Relaxed structures: NbIr

In NbIr, a fraction x of the Ir atoms was replaced by Co. Every composition used one cell of 8 atoms with 4 of these sites, and the atoms and the lattice relaxed.

NbIr (P4/mmm), relaxed in rVV10 (VASP):
{"group": "P4/mmm", "cell": {"a": 2.911, "c": 3.932}, "sites": [["Ir", "1d", 0.5, 0.5, 0.5], ["Nb", "1a", 0, 0, 0]]}

NbIr (P4/mmm), relaxed in BEEF-vdW (VASP):
{"group": "P4/mmm", "cell": {"a": 2.88, "c": 3.892}, "sites": [["Ir", "1d", 0.5, 0.5, 0.5], ["Nb", "1a", 0, 0, 0]]}

Nb4CoIr3 (I4/mmm), relaxed in PBEsol (our DFT code):
{"group": "I4/mmm", "cell": {"a": 5.64, "c": 7.623}, "sites": [["Co", "2b", 0, 0, 0.5], ["Ir", "2a", 0, 0, 0], ["Ir", "4c", 0, 0.5, 0], ["Nb", "8f", 0.25, 0.25, 0.25]]}

Nb4CoIr3 (I4/mmm), relaxed in HSE06 (our DFT code):
{"group": "I4/mmm", "cell": {"a": 5.651, "c": 7.635}, "sites": [["Co", "2b", 0, 0, 0.5], ["Ir", "2a", 0, 0, 0], ["Ir", "4c", 0, 0.5, 0], ["Nb", "8f", 0.25, 0.25, 0.25]]}

Nb4CoIr3 (I4/mmm), relaxed in HSE12s (our DFT code):
{"group": "I4/mmm", "cell": {"a": 5.656, "c": 7.613}, "sites": [["Co", "2b", 0, 0, 0.5], ["Ir", "2a", 0, 0, 0], ["Ir", "4c", 0, 0.5, 0], ["Nb", "8f", 0.25, 0.25, 0.25]]}

Nb2CoIr (P4/mmm), relaxed in r2SCAN (our DFT code):
{"group": "P4/mmm", "cell": {"a": 3.976, "c": 3.778}, "sites": [["Co", "1d", 0.5, 0.5, 0.5], ["Ir", "1b", 0, 0, 0.5], ["Nb", "2f", 0, 0.5, 0]]}

Nb2CoIr (P4/mmm), relaxed in PBEsol (our DFT code):
{"group": "P4/mmm", "cell": {"a": 3.946, "c": 3.765}, "sites": [["Co", "1d", 0.5, 0.5, 0.5], ["Ir", "1b", 0, 0, 0.5], ["Nb", "2f", 0, 0.5, 0]]}

Nb2CoIr (P4/mmm), relaxed in rVV10 (VASP):
{"group": "P4/mmm", "cell": {"a": 4.044, "c": 3.838}, "sites": [["Co", "1d", 0.5, 0.5, 0.5], ["Ir", "1b", 0, 0, 0.5], ["Nb", "2f", 0, 0.5, 0]]}

Nb2CoIr (P4/mmm), relaxed in BEEF-vdW (VASP):
{"group": "P4/mmm", "cell": {"a": 4.002, "c": 3.806}, "sites": [["Co", "1d", 0.5, 0.5, 0.5], ["Ir", "1b", 0, 0, 0.5], ["Nb", "2f", 0, 0.5, 0]]}

Nb2CoIr (P4/mmm), relaxed in HSE06 (our DFT code):
{"group": "P4/mmm", "cell": {"a": 3.953, "c": 3.774}, "sites": [["Co", "1d", 0.5, 0.5, 0.5], ["Ir", "1b", 0, 0, 0.5], ["Nb", "2f", 0, 0.5, 0]]}

Nb2CoIr (P4/mmm), relaxed in HSE12s (our DFT code):
{"group": "P4/mmm", "cell": {"a": 3.951, "c": 3.786}, "sites": [["Co", "1d", 0.5, 0.5, 0.5], ["Ir", "1b", 0, 0, 0.5], ["Nb", "2f", 0, 0.5, 0]]}

Nb2CoIr (P4/mmm), relaxed in LDA (SIESTA):
{"group": "P4/mmm", "cell": {"a": 3.918, "c": 3.742}, "sites": [["Co", "1d", 0.5, 0.5, 0.5], ["Ir", "1b", 0, 0, 0.5], ["Nb", "2f", 0, 0.5, 0]]}

Nb4Co3Ir (I4/mmm), relaxed in PBEsol (our DFT code):
{"group": "I4/mmm", "cell": {"a": 5.549, "c": 7.373}, "sites": [["Co", "2b", 0, 0, 0.5], ["Co", "4c", 0, 0.5, 0], ["Ir", "2a", 0, 0, 0], ["Nb", "8f", 0.25, 0.25, 0.25]]}

Nb4Co3Ir (I4/mmm), relaxed in HSE06 (our DFT code):
{"group": "I4/mmm", "cell": {"a": 5.555, "c": 7.392}, "sites": [["Co", "2b", 0, 0, 0.5], ["Co", "4c", 0, 0.5, 0], ["Ir", "2a", 0, 0, 0], ["Nb", "8f", 0.25, 0.25, 0.25]]}

Nb4Co3Ir (I4/mmm), relaxed in HSE12s (our DFT code):
{"group": "I4/mmm", "cell": {"a": 5.611, "c": 7.305}, "sites": [["Co", "2b", 0, 0, 0.5], ["Co", "4c", 0, 0.5, 0], ["Ir", "2a", 0, 0, 0], ["Nb", "8f", 0.25, 0.25, 0.25]]}

NbCo (P4/mmm), relaxed in rVV10 (VASP):
{"group": "P4/mmm", "cell": {"a": 2.826, "c": 3.637}, "sites": [["Co", "1d", 0.5, 0.5, 0.5], ["Nb", "1a", 0, 0, 0]]}

NbCo (P4/mmm), relaxed in BEEF-vdW (VASP):
{"group": "P4/mmm", "cell": {"a": 2.795, "c": 3.625}, "sites": [["Co", "1d", 0.5, 0.5, 0.5], ["Nb", "1a", 0, 0, 0]]}

NbCo (P4/mmm), relaxed in HSE12s (our DFT code):
{"group": "P4/mmm", "cell": {"a": 2.781, "c": 3.557}, "sites": [["Co", "1d", 0.5, 0.5, 0.5], ["Nb", "1a", 0, 0, 0]]}
